Relaxed structures: In18Ga6SbSe23

A second Sb atom was put on Se sites at different distances from the first, in Sb-doped In3GaSe4. All runs used one cell of 48 atoms, in which the atoms and the lattice relaxed.

In18Ga6SbSe23 (P31m), spin-polarized, relaxed in r2SCAN+D3(BJ):
{"group": "P31m", "cell": {"a": 6.885, "c": 33.313}, "sites": [["Ga", "3c", 0, 0.662, 0.0368], ["Ga", "3c", 0, 0.6649, 0.963], ["In", "1a", 0, 0, 0.2022], ["In", "1a", 0, 0, 0.2857], ["In", "1a", 0, 0, 0.7145], ["In", "1a", 0, 0, 0.7981], ["In", "2b", "1/3", "2/3", 0.2022], ["In", "2b", "1/3", "2/3", 0.2858], ["In", "2b", "1/3", "2/3", 0.7144], ["In", "2b", "1/3", "2/3", 0.798], ["In", "3c", 0, 0.6667, 0.5419], ["In", "3c", 0, 0.6667, 0.4583], ["Sb", "1a", 0, 0, 0.0726], ["Se", "1a", 0, 0, 0.4196], ["Se", "1a", 0, 0, 0.5805], ["Se", "1a", 0, 0, 0.9317], ["Se", "2b", "1/3", "2/3", 0.0656], ["Se", "2b", "1/3", "2/3", 0.4196], ["Se", "2b", "1/3", "2/3", 0.5806], ["Se", "2b", "1/3", "2/3", 0.9308], ["Se", "3c", 0, 0.6665, 0.8366], ["Se", "3c", 0, 0.6667, 0.3245], ["Se", "3c", 0, 0.6667, 0.1635], ["Se", "3c", 0, 0.6668, 0.6757]]}

In18Ga6SbSe23 (P31m), spin-polarized, relaxed in rVV10:
{"group": "P31m", "cell": {"a": 7.039, "c": 33.277}, "sites": [["Ga", "3c", 0, 0.6644, 0.9616], ["Ga", "3c", 0, 0.6644, 0.0372], ["In", "1a", 0, 0, 0.2028], ["In", "1a", 0, 0, 0.2877], ["In", "1a", 0, 0, 0.7132], ["In", "1a", 0, 0, 0.7984], ["In", "2b", "1/3", "2/3", 0.202], ["In", "2b", "1/3", "2/3", 0.2872], ["In", "2b", "1/3", "2/3", 0.7131], ["In", "2b", "1/3", "2/3", 0.7983], ["In", "3c", 0, 0.6666, 0.5429], ["In", "3c", 0, 0.6667, 0.4577], ["Sb", "1a", 0, 0, 0.0748], ["Se", "1a", 0, 0, 0.4182], ["Se", "1a", 0, 0, 0.5823], ["Se", "1a", 0, 0, 0.9295], ["Se", "2b", "1/3", "2/3", 0.0666], ["Se", "2b", "1/3", "2/3", 0.4183], ["Se", "2b", "1/3", "2/3", 0.5823], ["Se", "2b", "1/3", "2/3", 0.9283], ["Se", "3c", 0, 0.6663, 0.3269], ["Se", "3c", 0, 0.6665, 0.8376], ["Se", "3c", 0, 0.6668, 0.6736], ["Se", "3c", 0, 0.6676, 0.1628]]}

In18Ga6SbSe23 (P31m), spin-polarized, relaxed in r2SCAN+D4:
{"group": "P31m", "cell": {"a": 6.895, "c": 33.487}, "sites": [["Ga", "3c", 0, 0.6622, 0.0367], ["Ga", "3c", 0, 0.665, 0.9631], ["In", "1a", 0, 0, 0.2022], ["In", "1a", 0, 0, 0.2854], ["In", "1a", 0, 0, 0.7149], ["In", "1a", 0, 0, 0.7981], ["In", "2b", "1/3", "2/3", 0.2022], ["In", "2b", "1/3", "2/3", 0.2854], ["In", "2b", "1/3", "2/3", 0.7148], ["In", "2b", "1/3", "2/3", 0.798], ["In", "3c", 0, 0.6667, 0.4585], ["In", "3c", 0, 0.6667, 0.5417], ["Sb", "1a", 0, 0, 0.0723], ["Se", "1a", 0, 0, 0.42], ["Se", "1a", 0, 0, 0.5802], ["Se", "1a", 0, 0, 0.932], ["Se", "2b", "1/3", "2/3", 0.0651], ["Se", "2b", "1/3", "2/3", 0.42], ["Se", "2b", "1/3", "2/3", 0.5802], ["Se", "2b", "1/3", "2/3", 0.9312], ["Se", "3c", 0, 0.6665, 0.8364], ["Se", "3c", 0, 0.6667, 0.3239], ["Se", "3c", 0, 0.6667, 0.6763], ["Se", "3c", 0, 0.6668, 0.1637]]}

In9Ga3SbSe11 (Cm), close pair, relaxed in r2SCAN+D3(BJ):
{"group": "Cm", "cell": {"a": 6.917, "b": 12.011, "c": 33.157, "beta": 92.13}, "sites": [["Ga", "2a", 0.0945, 0.5, 0.9641], ["Ga", "2a", 0.1108, 0.5, 0.037], ["Ga", "4b", 0.1104, 0.1732, 0.9603], ["Ga", "4b", 0.1126, 0.1653, 0.0346], ["In", "2a", 0.0552, 0, 0.7122], ["In", "2a", 0.0629, 0, 0.7951], ["In", "2a", 0.1788, 0.5, 0.4585], ["In", "2a", 0.1931, 0.5, 0.5425], ["In", "2a", 0.4729, 0.5, 0.2018], ["In", "2a", 0.4866, 0.5, 0.2858], ["In", "4b", 0.0557, 0.3348, 0.7162], ["In", "4b", 0.0626, 0.3288, 0.8008], ["In", "4b", 0.1783, 0.1665, 0.4585], ["In", "4b", 0.1927, 0.1666, 0.5425], ["In", "4b", 0.4728, 0.1667, 0.2018], ["In", "4b", 0.4869, 0.1666, 0.2859], ["Sb", "2a", 0.2494, 0.5, 0.8443], ["Sb", "2a", 0.422, 0.5, 0.926], ["Se", "2a", 0.0053, 0, 0.4198], ["Se", "2a", 0.0335, 0, 0.5812], ["Se", "2a", 0.1322, 0.5, 0.1633], ["Se", "2a", 0.1601, 0.5, 0.3244], ["Se", "2a", 0.2094, 0.5, 0.676], ["Se", "2a", 0.4539, 0.5, 0.0672], ["Se", "4b", 0.0054, 0.3334, 0.42], ["Se", "4b", 0.0332, 0.3333, 0.5809], ["Se", "4b", 0.1324, 0.1667, 0.1633], ["Se", "4b", 0.1599, 0.1666, 0.3243], ["Se", "4b", 0.2174, 0.1701, 0.6765], ["Se", "4b", 0.2321, 0.1612, 0.8359], ["Se", "4b", 0.4372, 0.1644, 0.9318], ["Se", "4b", 0.4502, 0.1691, 0.0669]]}

In9Ga3SbSe11 (Cm), close pair, relaxed in rVV10:
{"group": "Cm", "cell": {"a": 7.072, "b": 12.281, "c": 33.165, "beta": 91.98}, "sites": [["Ga", "2a", 0.1005, 0.5, 0.9648], ["Ga", "2a", 0.1131, 0.5, 0.0394], ["Ga", "4b", 0.1147, 0.1733, 0.961], ["Ga", "4b", 0.1158, 0.1655, 0.037], ["In", "2a", 0.0542, 0, 0.7098], ["In", "2a", 0.0587, 0, 0.7942], ["In", "2a", 0.1787, 0.5, 0.4572], ["In", "2a", 0.192, 0.5, 0.5427], ["In", "2a", 0.4736, 0.5, 0.2016], ["In", "2a", 0.487, 0.5, 0.2872], ["In", "4b", 0.0523, 0.3341, 0.7139], ["In", "4b", 0.0573, 0.3278, 0.8], ["In", "4b", 0.1782, 0.1665, 0.4572], ["In", "4b", 0.1917, 0.1666, 0.5427], ["In", "4b", 0.4734, 0.1668, 0.2017], ["In", "4b", 0.4872, 0.1666, 0.2872], ["Sb", "2a", 0.243, 0.5, 0.8434], ["Sb", "2a", 0.4279, 0.5, 0.9261], ["Se", "2a", 0.0056, 0, 0.4178], ["Se", "2a", 0.0319, 0, 0.582], ["Se", "2a", 0.1333, 0.5, 0.1625], ["Se", "2a", 0.1597, 0.5, 0.3264], ["Se", "2a", 0.2074, 0.5, 0.6734], ["Se", "2a", 0.4567, 0.5, 0.0704], ["Se", "4b", 0.0057, 0.3333, 0.418], ["Se", "4b", 0.0317, 0.3333, 0.5818], ["Se", "4b", 0.1336, 0.1667, 0.1625], ["Se", "4b", 0.1597, 0.1667, 0.3264], ["Se", "4b", 0.2151, 0.1701, 0.6731], ["Se", "4b", 0.2272, 0.1609, 0.8362], ["Se", "4b", 0.4421, 0.1641, 0.9315], ["Se", "4b", 0.4527, 0.1692, 0.0703]]}

In9Ga3SbSe11 (Cm), close pair, relaxed in r2SCAN+D4:
{"group": "Cm", "cell": {"a": 6.927, "b": 12.028, "c": 33.326, "beta": 92.15}, "sites": [["Ga", "2a", 0.0923, 0.5, 0.964], ["Ga", "2a", 0.109, 0.5, 0.0366], ["Ga", "4b", 0.1079, 0.1731, 0.9604], ["Ga", "4b", 0.1106, 0.1652, 0.0344], ["In", "2a", 0.0568, 0, 0.7128], ["In", "2a", 0.0653, 0, 0.7954], ["In", "2a", 0.1792, 0.5, 0.4587], ["In", "2a", 0.1938, 0.5, 0.5425], ["In", "2a", 0.4718, 0.5, 0.2018], ["In", "2a", 0.4869, 0.5, 0.2855], ["In", "4b", 0.0577, 0.3349, 0.7167], ["In", "4b", 0.0651, 0.329, 0.8009], ["In", "4b", 0.1787, 0.1665, 0.4587], ["In", "4b", 0.1934, 0.1666, 0.5424], ["In", "4b", 0.4716, 0.1668, 0.2017], ["In", "4b", 0.4869, 0.1665, 0.2853], ["Sb", "2a", 0.2517, 0.5, 0.8444], ["Sb", "2a", 0.4198, 0.5, 0.9261], ["Se", "2a", 0.0056, 0, 0.4203], ["Se", "2a", 0.0342, 0, 0.5809], ["Se", "2a", 0.1311, 0.5, 0.1635], ["Se", "2a", 0.1598, 0.5, 0.3237], ["Se", "2a", 0.2114, 0.5, 0.6767], ["Se", "2a", 0.4519, 0.5, 0.0668], ["Se", "4b", 0.0057, 0.3334, 0.4205], ["Se", "4b", 0.034, 0.3333, 0.5806], ["Se", "4b", 0.1311, 0.1666, 0.1634], ["Se", "4b", 0.1601, 0.1668, 0.3237], ["Se", "4b", 0.2191, 0.1699, 0.6773], ["Se", "4b", 0.2348, 0.1614, 0.8358], ["Se", "4b", 0.4347, 0.1645, 0.9321], ["Se", "4b", 0.4483, 0.169, 0.0664]]}

In9Ga3SbSe11 (P-62m), middle pair, relaxed in r2SCAN+D3(BJ):
{"group": "P-62m", "cell": {"a": 6.921, "c": 33.344}, "sites": [["Ga", "6i", 0, 0.6627, 0.0376], ["In", "2e", 0, 0, 0.2031], ["In", "2e", 0, 0, 0.2866], ["In", "4h", "1/3", "2/3", 0.2031], ["In", "4h", "1/3", "2/3", 0.2867], ["In", "6i", 0, 0.6667, 0.4582], ["Sb", "2e", 0, 0, 0.073], ["Se", "2e", 0, 0, 0.4199], ["Se", "4h", "1/3", "2/3", 0.0661], ["Se", "4h", "1/3", "2/3", 0.4199], ["Se", "6i", 0, 0.6664, 0.1647], ["Se", "6i", 0, 0.6668, 0.325]]}

In9Ga3SbSe11 (P-62m), middle pair, relaxed in rVV10:
{"group": "P-62m", "cell": {"a": 7.073, "c": 33.304}, "sites": [["Ga", "6i", 0, 0.3371, 0.0385], ["In", "2e", 0, 0, 0.2033], ["In", "2e", 0, 0, 0.2883], ["In", "4h", "1/3", "2/3", 0.2027], ["In", "4h", "1/3", "2/3", 0.288], ["In", "6i", 0, 0.3333, 0.4574], ["Sb", "2e", 0, 0, 0.0751], ["Se", "2e", 0, 0, 0.4183], ["Se", "4h", "1/3", "2/3", 0.0681], ["Se", "4h", "1/3", "2/3", 0.4184], ["Se", "6i", 0, 0.3327, 0.1637], ["Se", "6i", 0, 0.3336, 0.3272]]}

In9Ga3SbSe11 (P-62m), middle pair, relaxed in r2SCAN+D4:
{"group": "P-62m", "cell": {"a": 6.93, "c": 33.518}, "sites": [["Ga", "6i", 0, 0.3371, 0.0375], ["In", "2e", 0, 0, 0.203], ["In", "2e", 0, 0, 0.2862], ["In", "4h", "1/3", "2/3", 0.2031], ["In", "4h", "1/3", "2/3", 0.2863], ["In", "6i", 0, 0.3333, 0.4584], ["Sb", "2e", 0, 0, 0.0727], ["Se", "2e", 0, 0, 0.4203], ["Se", "4h", "1/3", "2/3", 0.0657], ["Se", "4h", "1/3", "2/3", 0.4203], ["Se", "6i", 0, 0.3332, 0.3244], ["Se", "6i", 0, 0.3336, 0.1649]]}

In9Ga3SbSe11 (P3), far pair, relaxed in r2SCAN+D3(BJ):
{"group": "P3", "cell": {"a": 6.92, "c": 33.31}, "sites": [["Ga", "3d", 0.3349, 0.0086, 0.9626], ["Ga", "3d", 0.342, 0.0016, 0.0374], ["In", "1a", 0, 0, 0.203], ["In", "1a", 0, 0, 0.2866], ["In", "1a", 0, 0, 0.7136], ["In", "1a", 0, 0, 0.7973], ["In", "1b", "1/3", "2/3", 0.2027], ["In", "1b", "1/3", "2/3", 0.2863], ["In", "1b", "1/3", "2/3", 0.7134], ["In", "1b", "1/3", "2/3", 0.797], ["In", "1c", "2/3", "1/3", 0.2026], ["In", "1c", "2/3", "1/3", 0.2863], ["In", "1c", "2/3", "1/3", 0.7137], ["In", "1c", "2/3", "1/3", 0.7974], ["In", "3d", 0, 0.3333, 0.4582], ["In", "3d", 0, 0.3333, 0.5418], ["Sb", "1a", 0, 0, 0.0715], ["Sb", "1b", "1/3", "2/3", 0.9285], ["Se", "1a", 0, 0, 0.4198], ["Se", "1a", 0, 0, 0.5802], ["Se", "1a", 0, 0, 0.9341], ["Se", "1b", "1/3", "2/3", 0.0659], ["Se", "1b", "1/3", "2/3", 0.4198], ["Se", "1b", "1/3", "2/3", 0.5802], ["Se", "1c", "2/3", "1/3", 0.0672], ["Se", "1c", "2/3", "1/3", 0.4199], ["Se", "1c", "2/3", "1/3", 0.5801], ["Se", "1c", "2/3", "1/3", 0.9327], ["Se", "3d", 0.0005, 0.3338, 0.8357], ["Se", "3d", 0.3328, 0, 0.1643], ["Se", "3d", 0.3335, 0.0003, 0.6752], ["Se", "3d", 0.3336, 0, 0.3248]]}

In9Ga3SbSe11 (P3), far pair, relaxed in rVV10:
{"group": "P3", "cell": {"a": 7.072, "c": 33.28}, "sites": [["Ga", "3d", 0.3354, 0.0066, 0.9617], ["Ga", "3d", 0.34, 0.0021, 0.0383], ["In", "1a", 0, 0, 0.2032], ["In", "1a", 0, 0, 0.2883], ["In", "1a", 0, 0, 0.7123], ["In", "1a", 0, 0, 0.7976], ["In", "1b", "1/3", "2/3", 0.2024], ["In", "1b", "1/3", "2/3", 0.2877], ["In", "1b", "1/3", "2/3", 0.7117], ["In", "1b", "1/3", "2/3", 0.7967], ["In", "1c", "2/3", "1/3", 0.2024], ["In", "1c", "2/3", "1/3", 0.2877], ["In", "1c", "2/3", "1/3", 0.7123], ["In", "1c", "2/3", "1/3", 0.7976], ["In", "3d", 0, 0.3333, 0.5426], ["In", "3d", 0, 0.3333, 0.4574], ["Sb", "1a", 0, 0, 0.0744], ["Sb", "1b", "1/3", "2/3", 0.9256], ["Se", "1a", 0, 0, 0.4183], ["Se", "1a", 0, 0, 0.5817], ["Se", "1a", 0, 0, 0.9326], ["Se", "1b", "1/3", "2/3", 0.0674], ["Se", "1b", "1/3", "2/3", 0.4183], ["Se", "1b", "1/3", "2/3", 0.5817], ["Se", "1c", "2/3", "1/3", 0.069], ["Se", "1c", "2/3", "1/3", 0.4183], ["Se", "1c", "2/3", "1/3", 0.5817], ["Se", "1c", "2/3", "1/3", 0.931], ["Se", "3d", 0, 0.332, 0.1634], ["Se", "3d", 0.0014, 0.3347, 0.8366], ["Se", "3d", 0.3334, 0.0007, 0.6729], ["Se", "3d", 0.334, 0.0001, 0.3271]]}

In9Ga3SbSe11 (P3), far pair, relaxed in r2SCAN+D4:
{"group": "P3", "cell": {"a": 6.929, "c": 33.483}, "sites": [["Ga", "3d", 0.0015, 0.6598, 0.0372], ["Ga", "3d", 0.0084, 0.6735, 0.9628], ["In", "1a", 0, 0, 0.2029], ["In", "1a", 0, 0, 0.2861], ["In", "1a", 0, 0, 0.7141], ["In", "1a", 0, 0, 0.7974], ["In", "1b", "1/3", "2/3", 0.2025], ["In", "1b", "1/3", "2/3", 0.2858], ["In", "1b", "1/3", "2/3", 0.7141], ["In", "1b", "1/3", "2/3", 0.7975], ["In", "1c", "2/3", "1/3", 0.2026], ["In", "1c", "2/3", "1/3", 0.286], ["In", "1c", "2/3", "1/3", 0.7139], ["In", "1c", "2/3", "1/3", 0.7971], ["In", "3d", 0.3333, 0.3333, 0.4584], ["In", "3d", 0.3333, 0.3333, 0.5416], ["Sb", "1a", 0, 0, 0.0712], ["Sb", "1c", "2/3", "1/3", 0.9288], ["Se", "1a", 0, 0, 0.4202], ["Se", "1a", 0, 0, 0.5798], ["Se", "1a", 0, 0, 0.9345], ["Se", "1b", "1/3", "2/3", 0.0668], ["Se", "1b", "1/3", "2/3", 0.4203], ["Se", "1b", "1/3", "2/3", 0.5798], ["Se", "1b", "1/3", "2/3", 0.9332], ["Se", "1c", "2/3", "1/3", 0.0655], ["Se", "1c", "2/3", "1/3", 0.4202], ["Se", "1c", "2/3", "1/3", 0.5798], ["Se", "3d", 0.0003, 0.6668, 0.6759], ["Se", "3d", 0.0003, 0.6666, 0.3241], ["Se", "3d", 0.3329, 0.3328, 0.1645], ["Se", "3d", 0.3338, 0.3333, 0.8356]]}
